Relaxed structures: SnO

Sheets with different numbers of (001) layers were taken from layered SnO, stacked as in the bulk. Each sheet stands free in vacuum, and its atoms and in-plane lattice relaxed.

A sheet of SnO (P4/nmm), 4 layers, relaxed in r2SCAN+rVV10 (VASP):
16
Lattice="3.7887 0 0 0 3.7887 0 0 0 29.8558" pbc="T T F"
Sn 1.894 0 6.543
O 0 0 7.71
O 1.894 1.894 7.71
Sn 0 1.894 8.872
Sn 1.894 0 11.367
O 0 0 12.523
O 1.894 1.894 12.523
Sn 0 1.894 13.68
Sn 1.894 0 16.176
O 0 0 17.332
O 1.894 1.894 17.332
Sn 0 1.894 18.489
Sn 1.894 0 20.984
O 0 0 22.145
O 1.894 1.894 22.145
Sn 0 1.894 23.313
